Relaxed structures: MgCdHg4Zn2Te8

In MgCdHg4Zn2Te8, every Mg atom was replaced by Be, Sn or Pb. Each began in the structure of MgCdHg4Zn2Te8, and the atoms and the lattice relaxed within its symmetry.

BeCdHg4Zn2Te8 (Cm), relaxed in PBEsol (VASP):
{"group": "Cm", "cell": {"a": 30.242, "b": 4.429, "c": 7.689, "beta": 104.66}, "sites": [["Be", "2a", 0.2457, 0.5, 0.4149], ["Cd", "2a", 0.2461, 0, 0.9171], ["Hg", "2a", 0.0016, 0.5, 0.1704], ["Hg", "2a", 0.0087, 0, 0.6751], ["Hg", "2a", 0.3723, 0.5, 0.8601], ["Hg", "2a", 0.3726, 0, 0.3836], ["Te", "2a", 0.098, 0.5, 0.2611], ["Te", "2a", 0.1038, 0, 0.7705], ["Te", "2a", 0.2176, 0.5, 0.6884], ["Te", "2a", 0.2198, 0, 0.2482], ["Te", "2a", 0.3298, 0.5, 0.4939], ["Te", "2a", 0.3413, 0, 0.0108], ["Te", "2a", 0.4677, 0.5, 0.9611], ["Te", "2a", 0.468, 0, 0.4749], ["Zn", "2a", 0.1278, 0.5, 0.6179], ["Zn", "2a", 0.1291, 0, 0.135]]}

CdSnHg4Zn2Te8 (Cm), relaxed in PBEsol (VASP):
{"group": "Cm", "cell": {"a": 30.434, "b": 4.497, "c": 7.599, "beta": 97.19}, "sites": [["Cd", "2a", 0.2494, 0.5, 0.4992], ["Hg", "2a", 0.1196, 0.5, 0.534], ["Hg", "2a", 0.1266, 0, 0.0314], ["Hg", "2a", 0.4919, 0, 0.1327], ["Hg", "2a", 0.4981, 0.5, 0.6559], ["Sn", "2a", 0.2381, 0, 0.0302], ["Te", "2a", 0.0281, 0.5, 0.4909], ["Te", "2a", 0.0335, 0, 0.0093], ["Te", "2a", 0.1614, 0, 0.7035], ["Te", "2a", 0.1691, 0.5, 0.2319], ["Te", "2a", 0.2845, 0.5, 0.8675], ["Te", "2a", 0.2931, 0, 0.3825], ["Te", "2a", 0.3997, 0, 0.0875], ["Te", "2a", 0.4044, 0.5, 0.5973], ["Zn", "2a", 0.3726, 0.5, 0.9087], ["Zn", "2a", 0.3798, 0, 0.4208]]}

CdPbHg4Zn2Te8 (Cm), relaxed in PBEsol (VASP):
{"group": "Cm", "cell": {"a": 30.533, "b": 4.517, "c": 7.645, "beta": 97.64}, "sites": [["Cd", "2a", 0.2497, 0, 0.5089], ["Hg", "2a", 0.0012, 0, 0.3412], ["Hg", "2a", 0.0082, 0.5, 0.8694], ["Hg", "2a", 0.373, 0.5, 0.9618], ["Hg", "2a", 0.3822, 0, 0.4614], ["Pb", "2a", 0.2611, 0.5, 0.9746], ["Te", "2a", 0.0948, 0, 0.4036], ["Te", "2a", 0.1002, 0.5, 0.9145], ["Te", "2a", 0.2055, 0.5, 0.6143], ["Te", "2a", 0.2146, 0, 0.1431], ["Te", "2a", 0.3325, 0, 0.7585], ["Te", "2a", 0.3417, 0.5, 0.2928], ["Te", "2a", 0.4662, 0.5, 0.9879], ["Te", "2a", 0.4732, 0, 0.5094], ["Zn", "2a", 0.119, 0.5, 0.5804], ["Zn", "2a", 0.1269, 0, 0.0948]]}
